Relaxed structures from a DFT study of Sr on W's site in WS2 (P63/mmc)

They can include metastable forms and reference structures, such as a clean host or a free molecule. Learned potentials proposed many of the starting structures, and made any amorphous part.

A periodic cell (S36SrW17, charge -2), relaxed in r2SCAN+rVV10:
54
Lattice="9.5115 0 0 4.7557 8.2372 0 0 0 12.4942" pbc="T T T"
S 1.806 0.79 1.484
S 7.688 0.779 1.474
S 4.747 0.907 1.543
S 9.512 3.914 1.491
S 7.959 6.424 1.531
S 11.077 6.407 1.538
S 3.179 3.67 1.582
S 6.365 3.66 1.582
S 4.763 6.439 1.583
W 3.224 1.802 3.119
W 6.263 1.796 3.12
Sr 9.488 1.81 3.116
W 4.769 4.588 3.119
W 11.095 4.642 3.12
W 7.937 4.672 3.12
W 6.433 7.28 3.118
W 9.507 7.318 3.12
W 12.604 7.269 3.119
S 4.747 0.906 4.697
S 3.18 3.669 4.657
S 6.364 3.659 4.657
S 9.512 3.91 4.749
S 4.765 6.438 4.654
S 7.957 6.425 4.708
S 11.079 6.407 4.701
S 1.805 0.788 4.75
S 7.691 0.779 4.762
S 3.171 1.831 7.807
S 6.34 1.83 7.806
S 9.511 1.83 7.806
S 4.755 4.577 7.806
S 7.925 4.576 7.806
S 11.096 4.576 7.805
S 6.34 7.322 7.808
S 9.511 7.323 7.807
S 12.68 7.322 7.806
W 1.591 0.92 9.369
W 4.76 0.922 9.368
W 7.93 0.919 9.368
W 3.175 3.665 9.368
W 6.345 3.665 9.369
W 9.517 3.667 9.367
W 4.76 6.411 9.368
W 7.93 6.411 9.368
W 11.103 6.41 9.368
S 3.17 1.83 10.931
S 6.34 1.829 10.931
S 9.511 1.831 10.93
S 4.755 4.576 10.93
S 7.926 4.576 10.928
S 11.097 4.576 10.929
S 6.34 7.321 10.93
S 9.512 7.321 10.929
S 12.681 7.321 10.93

A periodic cell (S36SrW17, charge -2, atomic moments summing to 1.6 μB), relaxed in r2SCAN+rVV10:
54
Lattice="9.5115 0 0 4.7557 8.2372 0 0 0 12.4942" pbc="T T T"
S 1.82 0.782 1.465
S 7.72 0.799 1.472
S 4.77 0.891 1.514
S 9.512 3.94 1.466
S 7.951 6.426 1.533
S 11.082 6.439 1.518
S 3.133 3.641 1.597
S 6.357 3.658 1.589
S 4.758 6.419 1.587
W 3.262 1.75 3.121
W 6.26 1.783 3.12
Sr 9.525 1.841 3.118
W 4.744 4.567 3.12
W 7.919 4.674 3.121
W 11.074 4.697 3.12
W 6.414 7.268 3.12
W 9.517 7.328 3.12
W 12.608 7.275 3.121
S 3.133 3.642 4.643
S 4.771 0.889 4.728
S 6.357 3.657 4.651
S 4.759 6.419 4.654
S 7.951 6.426 4.707
S 11.082 6.437 4.723
S 1.819 0.782 4.773
S 7.722 0.798 4.767
S 9.512 3.937 4.774
S 3.17 1.83 7.806
S 6.34 1.829 7.806
S 9.511 1.83 7.805
S 4.754 4.576 7.804
S 7.923 4.575 7.806
S 11.096 4.576 7.805
S 6.338 7.321 7.807
S 9.51 7.322 7.807
S 12.681 7.323 7.804
W 1.59 0.919 9.368
W 4.76 0.921 9.368
W 7.931 0.92 9.367
W 3.175 3.665 9.367
W 6.343 3.664 9.367
W 9.516 3.666 9.367
W 4.758 6.41 9.367
W 7.929 6.41 9.367
W 11.102 6.41 9.366
S 3.169 1.829 10.93
S 6.341 1.828 10.93
S 9.51 1.83 10.93
S 4.755 4.575 10.93
S 7.924 4.574 10.927
S 11.096 4.576 10.928
S 6.338 7.32 10.928
S 9.511 7.32 10.927
S 12.681 7.321 10.928

A periodic cell (S36SrW17), relaxed in r2SCAN+rVV10:
54
Lattice="9.5115 0 0 4.7557 8.2372 0 0 0 12.4942" pbc="T T T"
S 1.914 0.698 1.426
S 7.648 0.752 1.434
S 9.491 4.062 1.427
S 4.765 0.882 1.528
S 7.969 6.435 1.536
S 11.072 6.437 1.53
S 3.072 3.604 1.63
S 6.347 3.651 1.595
S 4.749 6.402 1.591
Sr 9.557 1.862 2.835
W 6.259 1.769 3.127
W 4.721 4.548 3.135
W 7.905 4.7 3.108
W 6.429 7.239 3.105
W 9.521 7.329 3.146
W 12.599 7.276 3.123
W 3.284 1.714 3.161
W 11.057 4.734 3.158
S 1.759 0.81 4.702
S 7.814 0.848 4.675
S 3.104 3.624 4.67
S 6.361 3.653 4.653
S 9.51 3.872 4.707
S 4.758 6.417 4.654
S 7.945 6.421 4.743
S 4.792 0.886 4.765
S 11.093 6.454 4.761
S 3.168 1.826 7.798
S 6.342 1.827 7.798
S 9.511 1.829 7.8
S 4.753 4.573 7.793
S 7.925 4.572 7.798
S 11.094 4.574 7.797
S 6.339 7.323 7.8
S 9.511 7.322 7.799
S 12.681 7.323 7.797
W 1.588 0.918 9.362
W 4.76 0.919 9.357
W 7.93 0.918 9.36
W 3.174 3.663 9.354
W 6.342 3.663 9.355
W 9.515 3.664 9.359
W 4.758 6.407 9.354
W 7.929 6.409 9.355
W 11.101 6.409 9.355
S 3.172 1.831 10.915
S 6.338 1.831 10.916
S 9.51 1.83 10.924
S 4.753 4.573 10.916
S 7.92 4.576 10.913
S 11.1 4.576 10.913
S 6.337 7.315 10.914
S 9.512 7.32 10.915
S 12.682 7.317 10.915

A periodic cell (S36SrW17, charge -1, atomic moments summing to 0.9 μB), relaxed in r2SCAN+rVV10:
54
Lattice="9.5115 0 0 4.7557 8.2372 0 0 0 12.4942" pbc="T T T"
S 1.825 0.772 1.479
S 7.703 0.789 1.485
S 4.761 0.896 1.525
S 9.506 3.946 1.484
S 7.961 6.428 1.516
S 11.078 6.426 1.526
S 3.145 3.649 1.593
S 6.364 3.656 1.588
S 4.76 6.43 1.585
W 3.25 1.761 3.12
W 6.261 1.784 3.12
Sr 9.519 1.835 3.117
W 4.753 4.574 3.12
W 7.919 4.694 3.122
W 11.075 4.682 3.121
W 6.435 7.257 3.118
W 9.509 7.322 3.12
W 12.604 7.275 3.119
S 3.145 3.648 4.647
S 4.761 0.894 4.716
S 6.363 3.655 4.653
S 4.761 6.431 4.653
S 7.959 6.43 4.724
S 11.079 6.425 4.714
S 1.824 0.772 4.756
S 7.706 0.789 4.753
S 9.505 3.942 4.757
S 3.17 1.83 7.809
S 6.339 1.829 7.808
S 9.511 1.829 7.807
S 4.754 4.575 7.808
S 7.923 4.575 7.809
S 11.096 4.575 7.807
S 6.34 7.321 7.81
S 9.511 7.323 7.809
S 12.68 7.322 7.807
W 1.59 0.919 9.369
W 4.76 0.921 9.368
W 7.931 0.919 9.368
W 3.175 3.665 9.368
W 6.344 3.665 9.368
W 9.516 3.666 9.367
W 4.759 6.41 9.367
W 7.93 6.411 9.367
W 11.102 6.41 9.367
S 3.169 1.829 10.928
S 6.34 1.829 10.928
S 9.51 1.83 10.928
S 4.754 4.575 10.928
S 7.925 4.575 10.925
S 11.096 4.576 10.926
S 6.339 7.32 10.927
S 9.512 7.321 10.926
S 12.68 7.321 10.927

A periodic cell (S36SrW17, charge -1, atomic moments summing to 2.5 μB), relaxed in r2SCAN+rVV10:
54
Lattice="9.5115 0 0 4.7557 8.2372 0 0 0 12.4942" pbc="T T T"
S 1.812 0.787 1.467
S 7.709 0.792 1.465
S 4.762 0.892 1.524
S 9.512 3.929 1.468
S 7.954 6.426 1.533
S 11.078 6.429 1.525
S 3.156 3.654 1.588
S 6.362 3.654 1.587
S 4.758 6.432 1.588
W 3.246 1.772 3.121
W 6.258 1.776 3.121
Sr 9.508 1.829 3.118
W 4.755 4.576 3.12
W 7.933 4.668 3.12
W 11.083 4.67 3.12
W 6.424 7.282 3.119
W 9.515 7.325 3.12
W 12.594 7.278 3.12
S 4.763 0.891 4.717
S 3.156 3.655 4.652
S 6.362 3.654 4.653
S 4.758 6.431 4.652
S 7.953 6.425 4.708
S 11.079 6.427 4.715
S 1.811 0.787 4.771
S 7.711 0.792 4.774
S 9.512 3.925 4.771
S 3.171 1.829 7.809
S 6.34 1.829 7.809
S 9.511 1.829 7.806
S 4.755 4.575 7.806
S 7.924 4.575 7.808
S 11.096 4.575 7.807
S 6.339 7.321 7.809
S 9.509 7.321 7.81
S 12.682 7.322 7.807
W 1.59 0.92 9.368
W 4.761 0.921 9.368
W 7.932 0.92 9.367
W 3.176 3.666 9.367
W 6.344 3.665 9.367
W 9.516 3.666 9.367
W 4.76 6.41 9.367
W 7.929 6.41 9.367
W 11.102 6.411 9.366
S 3.169 1.83 10.928
S 6.341 1.83 10.928
S 9.51 1.831 10.928
S 4.755 4.576 10.928
S 7.924 4.575 10.925
S 11.096 4.576 10.926
S 6.339 7.321 10.927
S 9.51 7.32 10.925
S 12.681 7.322 10.926

A periodic cell (S36SrW17, charge -4), relaxed in r2SCAN+rVV10:
54
Lattice="9.5115 0 0 4.7557 8.2372 0 0 0 12.4942" pbc="T T T"
S 1.81 0.808 1.464
S 7.725 0.803 1.45
S 4.772 0.906 1.526
S 9.53 3.909 1.464
S 7.955 6.426 1.548
S 11.096 6.431 1.532
S 3.174 3.663 1.591
S 6.364 3.667 1.583
S 4.773 6.43 1.592
W 3.253 1.784 3.125
W 6.269 1.799 3.12
Sr 9.504 1.823 3.112
W 4.769 4.584 3.123
W 7.943 4.654 3.118
W 11.097 4.667 3.122
W 6.418 7.293 3.127
W 9.525 7.331 3.124
W 12.621 7.276 3.128
S 4.776 0.905 4.721
S 3.174 3.664 4.656
S 6.369 3.667 4.655
S 4.772 6.426 4.664
S 7.956 6.422 4.698
S 11.095 6.427 4.718
S 1.802 0.808 4.782
S 7.731 0.802 4.795
S 9.528 3.902 4.775
S 3.185 1.836 7.806
S 6.353 1.834 7.802
S 9.525 1.839 7.802
S 4.771 4.586 7.797
S 7.935 4.582 7.808
S 11.11 4.585 7.804
S 6.348 7.328 7.808
S 9.524 7.33 7.802
S 12.693 7.335 7.799
W 1.603 0.928 9.369
W 4.776 0.924 9.371
W 7.945 0.929 9.37
W 3.194 3.675 9.37
W 6.352 3.665 9.369
W 9.53 3.672 9.371
W 4.766 6.416 9.371
W 7.944 6.42 9.371
W 11.114 6.422 9.369
S 3.185 1.837 10.938
S 6.357 1.833 10.943
S 9.526 1.837 10.938
S 4.773 4.584 10.943
S 7.933 4.58 10.931
S 11.11 4.586 10.933
S 6.349 7.328 10.934
S 9.525 7.329 10.938
S 12.694 7.332 10.937

A periodic cell (S36SrW17, charge -3, atomic moments summing to 0.8 μB), relaxed in r2SCAN+rVV10:
54
Lattice="9.5115 0 0 4.7557 8.2372 0 0 0 12.4942" pbc="T T T"
S 1.8 0.801 1.478
S 7.725 0.795 1.469
S 4.764 0.904 1.529
S 9.525 3.892 1.482
S 7.963 6.42 1.535
S 11.093 6.413 1.53
S 3.184 3.664 1.583
S 6.373 3.66 1.581
S 4.774 6.43 1.585
W 3.244 1.793 3.119
W 6.272 1.793 3.118
Sr 9.505 1.812 3.148
W 4.776 4.583 3.119
W 11.104 4.647 3.119
W 7.946 4.659 3.119
W 6.432 7.283 3.12
W 9.521 7.319 3.116
W 12.619 7.269 3.119
S 4.767 0.9 4.704
S 3.184 3.663 4.654
S 6.372 3.658 4.654
S 4.775 6.429 4.655
S 7.965 6.42 4.699
S 11.092 6.412 4.703
S 1.823 0.79 4.777
S 7.706 0.78 4.787
S 9.526 3.914 4.774
S 3.171 1.829 7.803
S 6.34 1.828 7.803
S 9.511 1.83 7.802
S 4.755 4.576 7.801
S 7.924 4.575 7.804
S 11.097 4.575 7.802
S 6.339 7.32 7.805
S 9.51 7.322 7.804
S 12.681 7.323 7.801
W 1.591 0.919 9.367
W 4.76 0.92 9.368
W 7.931 0.918 9.367
W 3.177 3.664 9.367
W 6.343 3.662 9.367
W 9.517 3.666 9.366
W 4.758 6.409 9.367
W 7.929 6.41 9.367
W 11.103 6.409 9.366
S 3.17 1.828 10.933
S 6.342 1.826 10.932
S 9.511 1.829 10.931
S 4.757 4.574 10.933
S 7.924 4.574 10.928
S 11.097 4.575 10.929
S 6.339 7.321 10.93
S 9.512 7.32 10.93
S 12.681 7.321 10.93

A periodic cell (S76SrW37, charge -2), relaxed in r2SCAN+rVV10:
114
Lattice="-11.0967 -8.2372 0 -12.6819 5.4914 0 -6.341 0 -12.4942" pbc="T T T"
S -17.438 -4.254 -10.983
S -28.26 -1.983 -10.988
S -8.203 0.753 -10.985
S -23.724 -4.59 -10.941
S -20.561 -4.596 -10.9
S -14.305 -4.601 -10.901
S -25.252 -1.871 -10.942
S -12.722 -1.865 -10.94
S -9.607 -1.904 -10.945
S -22.149 -1.836 -10.937
S -19.041 -1.706 -10.943
S -15.841 -1.719 -10.944
S -23.806 0.883 -10.936
S -14.266 0.917 -10.949
S -11.198 0.872 -10.942
S -20.623 0.959 -10.937
S -17.447 0.972 -10.94
S -15.761 3.601 -10.942
S -19.024 3.711 -10.901
W -14.136 -6.478 -9.372
Sr -17.436 -6.407 -9.373
W -25.289 -3.694 -9.371
W -22.146 -3.671 -9.371
W -12.713 -3.691 -9.371
W -19.021 -3.502 -9.371
W -15.849 -3.512 -9.371
W -11.164 -0.96 -9.371
W -8.058 -0.996 -9.372
W -23.725 -0.941 -9.371
W -20.61 -0.853 -9.371
W -14.266 -0.881 -9.371
W -17.441 -0.832 -9.371
W -22.245 1.803 -9.371
W -15.823 1.816 -9.372
W -12.71 1.82 -9.371
W -9.638 1.757 -9.372
W -19.032 1.878 -9.372
W -17.309 4.507 -9.372
S -15.578 -7.474 -7.757
S -20.56 -4.596 -7.842
S -14.304 -4.602 -7.841
S -11.123 -4.608 -7.806
S -17.438 -4.257 -7.76
S -25.252 -1.87 -7.801
S -12.722 -1.865 -7.802
S -9.606 -1.903 -7.798
S -22.149 -1.836 -7.805
S -19.041 -1.706 -7.799
S -15.841 -1.719 -7.798
S -8.201 0.755 -7.759
S -14.266 0.918 -7.794
S -11.197 0.872 -7.801
S -20.622 0.96 -7.806
S -17.447 0.973 -7.804
S -15.761 3.602 -7.802
S -12.627 3.647 -7.802
S -19.023 3.711 -7.843
S -17.437 -6.406 -4.698
S -14.261 -6.406 -4.686
S -11.095 -6.406 -4.676
S -22.193 -3.658 -4.683
S -19.026 -3.658 -4.689
S -15.848 -3.66 -4.689
S -12.68 -3.663 -4.683
S -9.514 -3.663 -4.682
S -20.611 -0.915 -4.682
S -17.438 -0.916 -4.688
S -14.265 -0.915 -4.685
S -11.096 -0.916 -4.686
S -7.927 -0.919 -4.69
S -4.754 -0.918 -4.689
S -19.024 1.831 -4.687
S -15.852 1.83 -4.685
S -12.683 1.832 -4.685
S -9.515 1.833 -4.69
S -14.267 4.579 -4.684
W -12.682 -7.322 -3.116
W -20.608 -4.575 -3.125
W -17.437 -4.575 -3.131
W -14.267 -4.576 -3.123
W -11.097 -4.576 -3.115
W -7.926 -4.575 -3.122
W -22.192 -1.83 -3.115
W -19.023 -1.83 -3.124
W -15.852 -1.831 -3.125
W -12.682 -1.83 -3.123
W -9.511 -1.83 -3.124
W -6.34 -1.831 -3.125
W -17.438 0.915 -3.125
W -14.267 0.916 -3.123
W -11.097 0.916 -3.124
W -7.926 0.915 -3.134
W -4.755 0.915 -3.131
W -15.852 3.661 -3.124
W -12.682 3.662 -3.123
S -14.272 -6.406 -1.561
S -22.191 -3.664 -1.558
S -19.021 -3.662 -1.564
S -15.853 -3.662 -1.564
S -12.685 -3.658 -1.558
S -9.508 -3.658 -1.558
S -6.34 -3.66 -1.561
S -20.603 -0.914 -1.558
S -17.436 -0.915 -1.564
S -14.268 -0.915 -1.563
S -11.096 -0.915 -1.562
S -7.925 -0.912 -1.567
S -4.755 -0.913 -1.564
S -15.853 1.83 -1.563
S -12.681 1.832 -1.561
S -9.509 1.829 -1.567
S -6.342 1.831 -1.572
S -14.267 4.573 -1.558
S -11.097 -6.407 -1.55

A periodic cell (S76SrW37), relaxed in r2SCAN+rVV10:
114
Lattice="-11.0967 -8.2372 0 -12.6819 5.4914 0 -6.341 0 -12.4942" pbc="T T T"
S -28.149 -2.068 -11.053
S -17.458 -4.122 -11.05
S -8.24 0.734 -11.046
S -23.722 -4.601 -10.926
S -20.573 -4.578 -10.914
S -14.371 -4.634 -10.867
S -25.216 -1.892 -10.932
S -12.73 -1.88 -10.922
S -9.616 -1.912 -10.931
S -22.153 -1.828 -10.913
S -19.055 -1.668 -10.932
S -15.84 -1.677 -10.936
S -23.825 0.888 -10.917
S -14.259 0.912 -10.916
S -11.206 0.864 -10.936
S -20.636 0.96 -10.924
S -17.451 0.977 -10.919
S -15.735 3.565 -10.932
S -19.018 3.697 -10.914
Sr -17.376 -6.371 -9.643
W -14.097 -6.542 -9.355
W -22.153 -3.674 -9.358
W -19.05 -3.481 -9.389
W -15.888 -3.444 -9.354
W -11.166 -0.958 -9.357
W -8.046 -0.973 -9.389
W -22.246 1.8 -9.351
W -9.622 1.758 -9.389
W -19.046 1.877 -9.358
W -17.303 4.472 -9.389
W -25.281 -3.706 -9.35
W -12.732 -3.699 -9.349
W -23.729 -0.929 -9.345
W -14.258 -0.894 -9.341
W -20.616 -0.844 -9.346
W -17.443 -0.821 -9.349
W -15.826 1.81 -9.341
W -12.696 1.82 -9.347
S -15.623 -7.448 -7.812
S -20.551 -4.595 -7.844
S -14.358 -4.629 -7.841
S -11.138 -4.596 -7.78
S -17.44 -4.312 -7.814
S -25.238 -1.89 -7.766
S -12.715 -1.879 -7.776
S -9.585 -1.881 -7.796
S -22.151 -1.839 -7.785
S -19.041 -1.718 -7.78
S -15.851 -1.697 -7.757
S -8.09 0.821 -7.846
S -14.254 0.916 -7.768
S -11.161 0.874 -7.787
S -20.629 0.967 -7.779
S -17.464 0.98 -7.777
S -15.771 3.607 -7.776
S -12.618 3.64 -7.776
S -19.021 3.724 -7.844
S -17.435 -6.405 -4.697
S -14.261 -6.407 -4.686
S -11.095 -6.405 -4.672
S -22.191 -3.656 -4.682
S -19.023 -3.657 -4.69
S -15.851 -3.656 -4.69
S -12.68 -3.662 -4.682
S -9.514 -3.661 -4.682
S -20.61 -0.914 -4.681
S -17.437 -0.912 -4.684
S -14.266 -0.913 -4.683
S -11.096 -0.914 -4.685
S -7.926 -0.915 -4.69
S -4.753 -0.915 -4.688
S -19.023 1.834 -4.685
S -15.852 1.832 -4.683
S -12.681 1.832 -4.684
S -9.512 1.832 -4.691
S -14.266 4.581 -4.681
W -12.682 -7.321 -3.115
W -20.605 -4.576 -3.127
W -17.436 -4.574 -3.132
W -14.268 -4.575 -3.127
W -11.096 -4.573 -3.115
W -7.925 -4.573 -3.124
W -22.19 -1.829 -3.114
W -19.021 -1.829 -3.125
W -15.852 -1.829 -3.125
W -12.681 -1.829 -3.124
W -9.51 -1.828 -3.125
W -6.34 -1.828 -3.126
W -17.438 0.917 -3.123
W -14.266 0.917 -3.123
W -11.095 0.917 -3.125
W -7.924 0.917 -3.133
W -4.755 0.917 -3.13
W -15.852 3.663 -3.123
W -12.68 3.662 -3.124
S -14.273 -6.403 -1.564
S -22.19 -3.667 -1.562
S -19.02 -3.661 -1.566
S -15.853 -3.66 -1.566
S -12.688 -3.656 -1.562
S -9.505 -3.654 -1.561
S -6.342 -3.658 -1.562
S -20.6 -0.91 -1.561
S -17.436 -0.914 -1.563
S -14.267 -0.913 -1.563
S -11.095 -0.913 -1.564
S -7.924 -0.91 -1.567
S -4.756 -0.911 -1.565
S -15.853 1.832 -1.562
S -12.68 1.832 -1.562
S -9.507 1.83 -1.568
S -6.341 1.833 -1.572
S -14.266 4.572 -1.561
S -11.095 -6.405 -1.549

A periodic cell (S76SrW37, charge -1, atomic moments summing to 0.9 μB), relaxed in r2SCAN+rVV10:
114
Lattice="-11.0967 -8.2372 0 -12.6819 5.4914 0 -6.341 0 -12.4942" pbc="T T T"
S -17.451 -4.262 -10.986
S -28.235 -2.004 -10.998
S -8.199 0.761 -10.984
S -23.727 -4.598 -10.942
S -20.577 -4.593 -10.907
S -14.329 -4.618 -10.894
S -25.241 -1.883 -10.949
S -12.732 -1.874 -10.943
S -9.617 -1.907 -10.946
S -22.152 -1.835 -10.938
S -19.048 -1.712 -10.941
S -15.852 -1.715 -10.949
S -23.817 0.883 -10.938
S -14.271 0.91 -10.947
S -11.199 0.867 -10.943
S -20.628 0.96 -10.941
S -17.46 0.972 -10.942
S -15.755 3.588 -10.95
S -19.029 3.725 -10.896
W -14.112 -6.504 -9.371
Sr -17.413 -6.419 -9.373
W -25.29 -3.703 -9.371
W -22.157 -3.671 -9.371
W -12.724 -3.694 -9.371
W -19.041 -3.514 -9.371
W -15.879 -3.498 -9.371
W -11.175 -0.964 -9.371
W -8.082 -0.982 -9.371
W -23.728 -0.94 -9.371
W -20.616 -0.851 -9.371
W -14.271 -0.892 -9.371
W -17.448 -0.831 -9.371
W -22.247 1.797 -9.371
W -15.835 1.808 -9.371
W -12.713 1.815 -9.37
W -9.642 1.768 -9.371
W -19.043 1.876 -9.371
W -17.29 4.488 -9.371
S -20.576 -4.593 -7.835
S -14.329 -4.618 -7.847
S -11.135 -4.608 -7.804
S -17.451 -4.264 -7.757
S -25.241 -1.883 -7.793
S -12.731 -1.874 -7.798
S -9.617 -1.907 -7.797
S -22.153 -1.835 -7.803
S -19.048 -1.712 -7.8
S -15.853 -1.716 -7.792
S -8.197 0.762 -7.76
S -14.271 0.91 -7.794
S -11.198 0.867 -7.799
S -20.628 0.961 -7.801
S -17.461 0.972 -7.799
S -15.756 3.588 -7.792
S -12.63 3.64 -7.799
S -19.029 3.725 -7.847
S -15.555 -7.495 -7.745
S -17.436 -6.406 -4.698
S -14.26 -6.406 -4.685
S -11.095 -6.406 -4.674
S -22.193 -3.657 -4.683
S -19.026 -3.657 -4.69
S -15.848 -3.659 -4.69
S -12.679 -3.663 -4.682
S -9.515 -3.663 -4.68
S -20.611 -0.914 -4.681
S -17.438 -0.914 -4.687
S -14.265 -0.914 -4.684
S -11.097 -0.916 -4.685
S -7.927 -0.919 -4.689
S -4.754 -0.919 -4.688
S -19.025 1.831 -4.686
S -15.852 1.831 -4.684
S -12.683 1.833 -4.684
S -9.515 1.833 -4.69
S -14.266 4.58 -4.681
W -12.682 -7.321 -3.115
W -20.607 -4.576 -3.125
W -17.437 -4.575 -3.133
W -14.267 -4.575 -3.123
W -11.097 -4.575 -3.114
W -7.926 -4.575 -3.121
W -22.192 -1.83 -3.114
W -19.022 -1.83 -3.125
W -15.852 -1.83 -3.126
W -12.682 -1.83 -3.123
W -9.511 -1.83 -3.123
W -6.34 -1.83 -3.125
W -17.438 0.916 -3.125
W -14.267 0.916 -3.123
W -11.097 0.916 -3.125
W -7.926 0.916 -3.134
W -4.754 0.916 -3.131
W -15.852 3.661 -3.123
W -12.681 3.662 -3.122
S -14.273 -6.406 -1.561
S -22.19 -3.665 -1.559
S -19.02 -3.662 -1.566
S -15.854 -3.661 -1.566
S -12.686 -3.658 -1.558
S -9.508 -3.657 -1.558
S -6.341 -3.66 -1.562
S -20.603 -0.913 -1.559
S -17.436 -0.915 -1.564
S -14.268 -0.915 -1.563
S -11.096 -0.914 -1.562
S -7.925 -0.911 -1.567
S -4.756 -0.912 -1.565
S -15.854 1.83 -1.563
S -12.681 1.832 -1.561
S -9.508 1.829 -1.568
S -6.341 1.832 -1.574
S -14.268 4.573 -1.559
S -11.096 -6.406 -1.549

A periodic cell (S76SrW37, charge -4), relaxed in r2SCAN+rVV10:
114
Lattice="-11.0967 -8.2372 0 -12.6819 5.4914 0 -6.341 0 -12.4942" pbc="T T T"
S -17.44 -4.287 -11.026
S -28.288 -1.974 -11.023
S -8.181 0.765 -11.026
S -23.737 -4.595 -10.937
S -20.573 -4.595 -10.9
S -14.304 -4.602 -10.899
S -25.279 -1.87 -10.943
S -12.72 -1.862 -10.937
S -9.593 -1.89 -10.946
S -22.159 -1.838 -10.933
S -19.037 -1.736 -10.943
S -15.849 -1.745 -10.948
S -23.805 0.885 -10.933
S -20.624 0.949 -10.935
S -14.269 0.914 -10.944
S -11.178 0.873 -10.946
S -17.445 0.959 -10.936
S -15.78 3.613 -10.947
S -19.03 3.7 -10.899
W -14.151 -6.466 -9.37
Sr -17.445 -6.408 -9.375
W -25.309 -3.692 -9.37
W -22.16 -3.674 -9.371
W -12.711 -3.688 -9.37
W -19.036 -3.532 -9.371
W -15.843 -3.531 -9.371
W -11.154 -0.953 -9.37
W -8.042 -0.996 -9.372
W -23.741 -0.946 -9.37
W -20.606 -0.866 -9.37
W -17.441 -0.854 -9.371
W -14.276 -0.892 -9.37
W -22.241 1.81 -9.37
W -15.827 1.824 -9.371
W -12.703 1.81 -9.37
W -9.633 1.774 -9.372
W -19.033 1.865 -9.371
W -17.332 4.502 -9.372
S -20.573 -4.595 -7.842
S -14.304 -4.601 -7.841
S -11.123 -4.606 -7.807
S -25.279 -1.87 -7.797
S -12.72 -1.861 -7.803
S -9.592 -1.889 -7.795
S -22.159 -1.838 -7.807
S -19.036 -1.737 -7.798
S -15.85 -1.745 -7.794
S -20.623 0.95 -7.806
S -14.269 0.914 -7.797
S -11.176 0.874 -7.796
S -17.446 0.959 -7.806
S -15.781 3.614 -7.795
S -12.64 3.643 -7.804
S -19.029 3.7 -7.844
S -15.61 -7.464 -7.722
S -17.44 -4.29 -7.719
S -8.179 0.767 -7.718
S -17.436 -6.406 -4.699
S -14.263 -6.407 -4.688
S -11.096 -6.406 -4.678
S -22.193 -3.658 -4.684
S -19.028 -3.66 -4.689
S -15.85 -3.66 -4.691
S -12.68 -3.662 -4.686
S -9.514 -3.664 -4.683
S -20.611 -0.916 -4.683
S -17.439 -0.915 -4.687
S -14.265 -0.914 -4.685
S -11.095 -0.917 -4.689
S -7.924 -0.919 -4.69
S -4.754 -0.916 -4.691
S -19.024 1.831 -4.688
S -15.852 1.832 -4.685
S -12.681 1.833 -4.687
S -9.512 1.834 -4.691
S -14.267 4.58 -4.685
W -12.682 -7.321 -3.116
W -20.61 -4.575 -3.121
W -17.437 -4.574 -3.132
W -14.268 -4.576 -3.125
W -11.097 -4.576 -3.115
W -7.926 -4.577 -3.123
W -22.193 -1.83 -3.114
W -19.024 -1.831 -3.123
W -15.852 -1.833 -3.126
W -12.68 -1.83 -3.122
W -9.51 -1.831 -3.124
W -6.338 -1.83 -3.123
W -17.438 0.917 -3.123
W -14.266 0.918 -3.123
W -11.096 0.914 -3.127
W -7.925 0.914 -3.133
W -4.755 0.916 -3.13
W -15.852 3.663 -3.123
W -12.682 3.661 -3.123
S -14.271 -6.405 -1.559
S -22.194 -3.663 -1.555
S -19.021 -3.662 -1.562
S -15.853 -3.662 -1.561
S -12.685 -3.66 -1.557
S -9.508 -3.659 -1.557
S -6.341 -3.66 -1.558
S -20.605 -0.914 -1.555
S -17.436 -0.915 -1.562
S -14.268 -0.914 -1.563
S -11.095 -0.914 -1.56
S -7.924 -0.912 -1.564
S -4.753 -0.912 -1.56
S -15.851 1.831 -1.561
S -12.679 1.83 -1.558
S -9.509 1.827 -1.566
S -6.341 1.832 -1.569
S -14.267 4.575 -1.557
S -11.097 -6.406 -1.548
